Orthorhombic ZrTi3Se8 from first principles

This crystal was modelled from ZrTi3O8 (Cmmm; itself made from TiO2 by substitution) by replacing O by Se.

How was it computed?
Structure relaxed by PBE in our DFT code. Also run on that structure: r2SCAN+rVV10 (VASP). Relaxed separately: the machine-learned potential MACE-MPA-0.

Computing times, on virtual CPUs of a shared Intel Xeon (Granite Rapids) server
Method | k-points | One run
PBE (our DFT code) | 5×5×4 | 2.4 min on 1 CPU
r2SCAN+rVV10 (VASP) | 5×5×4 | not given
MACE-MPA-0 | n/a | under 1 s on 1 CPU
One run is the wall time to compute the 12-atom cell from scratch, at fixed geometry with those k-points, plus any analysis of its bands, orbitals and charges, which differs between methods.

A machine-learned potential finds that this structure, once disturbed, distorts and gains at least 18 meV per atom. The density of states is a broadened average over interpolated bands, and can be 20% or more from the value at the Fermi level itself.

Where are the atoms?
The crystal is orthorhombic, Cmmm (No. 65), with a = 8.897 Å, b = 8.914 Å, c = 7.259 Å. Its sites are Se 8n (0, 0.296, 0.238), 4g (0.198, 0, 0), 4h (0.193, 0, 1/2); Ti 2b (0, 1/2, 0), 4k (0, 0, 0.245); Zr 2c (0, 1/2, 1/2).

What is known of its stability?
At 0 K, PBE finds it unstable against strain.

What does the calculation predict?
Property | Method and value
Formation energy (eV/atom) | PBE gives −1.029, MACE-MPA-0 gives −1.014
Volume per atom (Å³) | PBE gives 23.99, MACE-MPA-0 gives 24.41
Density of states within 0.4 eV of E_F (states/eV per atom) | PBE gives 0.29, r2SCAN+rVV10 gives 0.22
Highest phonon at Γ (cm⁻¹) | PBE gives 289, MACE-MPA-0 gives 241

It has no band gap in PBE, and the states at the Fermi level are mainly Se p and Ti d. The tight-binding model GFN1-xTB disagrees on the density of states within 0.4 eV of E_F, giving 0.89 states/eV per atom.